Ti2Ta2Co5Ni (P4mm)

The starting structure is that of Ti4Co5Ni (P4/mmm), with 1/2 of the Ti replaced by Ta in one ordered arrangement.

Method
PBEsol: plane-wave DFT (VASP), gave the structure
PET-OMat-S: machine-learned potential, relaxed for itself

Computing times, on virtual CPUs of a shared Intel Xeon server
Method | k-points | One run
PBEsol (VASP) | 11×11×3 | 3 min on 8 CPUs
PET-OMat-S | n/a | under 1 s on 1 CPU
One run is the wall time to compute the 10-atom cell from scratch, at fixed geometry with those k-points, plus any analysis of its bands, orbitals and charges, which differs between methods.

A machine-learned potential finds that this structure, once disturbed, distorts and gains at least 14 meV per atom. The density of states is a broadened average over interpolated bands, and can be 20% or more from the value at the Fermi level itself. The spins were started parallel, and another order may lie lower.

Properties
Property | PBEsol | PET-OMat-S
Formation energy (eV/atom) | −0.215 | −0.217
Spin moment per atom (μB) | 0.32 | n/a
Volume per atom (Å³) | 12.66 | 13.26
Bulk modulus (GPa) | n/a | 179
Density of states at E_F (states/eV per atom) | 1.11 | n/a

It has no band gap in PBEsol. The force field EAM has no result, as it relaxes the parent to another structure.

Stability
At 0 K, PET-OMat-S finds it unstable, with imaginary vibration in a supercell of 40 atoms (down to 100i cm⁻¹).

Structure
data_Ti2Ta2Co5Ni
_symmetry_space_group_name_H-M 'P4mm'
_symmetry_Int_Tables_number 99
_cell_length_a 3.009
_cell_length_b 3.009
_cell_length_c 13.989
_cell_angle_alpha 90
_cell_angle_beta 90
_cell_angle_gamma 90
loop_
_atom_site_label
_atom_site_fract_x
_atom_site_fract_y
_atom_site_fract_z
Ti1 0.5 0.5 0.3934
Ti2 0.5 0.5 0.8211
Co1 0 0 0.9113
Co2 0 0 0.0884
Co3 0 0 0.2901
Co4 0 0 0.4936
Co5 0 0 0.7148
Ni1 0.5 0.5 0.9998
Ta1 0.5 0.5 0.1814
Ta2 0.5 0.5 0.6061